Crystal record: Mn2Co3NiO6 (C2/m)

The starting structure is that of Cu3V2NiO6 (C2/m), with Cu replaced by Co, and V replaced by Mn.

VASP relaxed the atoms and the lattice in PBE+U, with PBE PAW potentials (O, Mn_pv, Co, Ni_pv), a 520 eV cutoff, Gaussian smearing of 0.05 eV, U = 3.9 eV on Mn d, U = 3.32 eV on Co d, U = 6.2 eV on Ni d and 3×3×4 k-points along the computed cell's own vectors. r2SCAN was run once at that geometry, with no U, from the same starting spins. The spins are collinear and spin–orbit coupling is left out, so no moment has an orbital part. An atom's moment is the part within a sphere round it, so the atoms' moments needn't add up to the cell's. In a test, such moments on V to Ni lay typically 0.2 to 0.4 μB from measured ordered moments. In a test, a search of spin orders like the one below ended with antiparallel spins for three in four known antiferromagnets, and with parallel ones for seven in eight ferromagnets.

Computing times, on virtual CPUs of a shared Intel Xeon server
Method | k-points | Work | Runs | Total CPU time
PBE+U (VASP) | 3×3×4 | 1 cell of 24 atoms, relaxed | 15 | 19 h
r2SCAN (VASP) | 3×3×4 | 1 cell of 24 atoms, fixed geometry | 1 | 2.1 h
A total includes any relaxation, mostly from another method's geometry, and further runs for band edges, spin states, other properties or references, whose cells and meshes can differ.

In a metal, r2SCAN tends to overstate moments. The PBE+U formation energy is against the pure elements, each relaxed by the same method but with no U on Mn, Co or Ni. It includes the fitted corrections of Wang et al. (2021) that the Materials Project uses: −0.687 eV for each O, −1.668 eV for each Mn, −1.638 eV for each Co and −2.541 eV for each Ni. In a test on known compounds, such values lay typically 0.05 eV per atom from measured enthalpies, and over 0.18 in one case of ten. It doesn't show whether the crystal is stable against other compounds.

Net spin moment of the 24-atom cell: PBE+U gives 6.00 μB, r2SCAN gives 6.00 μB
Formation energy: PBE+U gives −1.325 eV/atom
Volume: PBE+U gives 11.92 Å³ per atom

In PBE+U the state given has antiparallel spins that don't cancel, and no gap or one of under 0.1 eV. Its spins started with sizes of 5 μB on Mn, 4 μB on Co and 3 μB on Ni. The crystal was first relaxed from a start with parallel spins, and two other patterns of signs were then tried at that geometry. The lower lay 56 meV per atom of Co, Mn or Ni below the first state, so it was relaxed in its turn and is the one given. The first had parallel spins, with a net moment of 35.33 μB for this cell. An order that wasn't tried may lie lower. The relaxation kept the symmetry of the atoms and their starting spins. Any distortions of under 0.02 Å were then averaged out.

The crystal is monoclinic (C2/m). Its 24-atom cell in fractional coordinates:
a, b, c = 7.416, 7.416, 5.491 Å; α, β, γ = 98.98°, 98.98°, 75.15°
O 0.4096 0.4096 0.8093
O 0.9096 0.9096 0.3093
O 0.5904 0.5904 0.1907
O 0.0904 0.0904 0.6907
O 0.0767 0.7356 0.8108
O 0.5767 0.2356 0.3108
O 0.2356 0.5767 0.3108
O 0.7356 0.0767 0.8108
O 0.4233 0.7644 0.6892
O 0.9233 0.2644 0.1892
O 0.2644 0.9233 0.1892
O 0.7644 0.4233 0.6892
Mn 0.668 0.332 0
Mn 0.168 0.832 0.5
Mn 0.332 0.668 0
Mn 0.832 0.168 0.5
Co 0.75 0.75 0.25
Co 0.25 0.25 0.75
Co 0.5856 0.9144 0.75
Co 0.0856 0.4144 0.25
Co 0.9144 0.5856 0.75
Co 0.4144 0.0856 0.25
Ni 0 0 0
Ni 0.5 0.5 0.5

Spin moments in μB, in the same order of atoms:
PBE+U: −0.07 −0.07 −0.07 −0.07 −0.03 −0.03 −0.03 −0.03 −0.03 −0.03 −0.03 −0.03 4.06 4.06 4.06 4.06 −2.34 −2.34 −2.29 −2.29 −2.29 −2.29 1.76 1.76
r2SCAN: −0.04 −0.04 −0.04 −0.04 −0.01 −0.01 −0.01 −0.01 −0.01 −0.01 −0.01 −0.01 3.93 3.93 3.93 3.93 −2.26 −2.26 −2.24 −2.24 −2.24 −2.24 1.61 1.61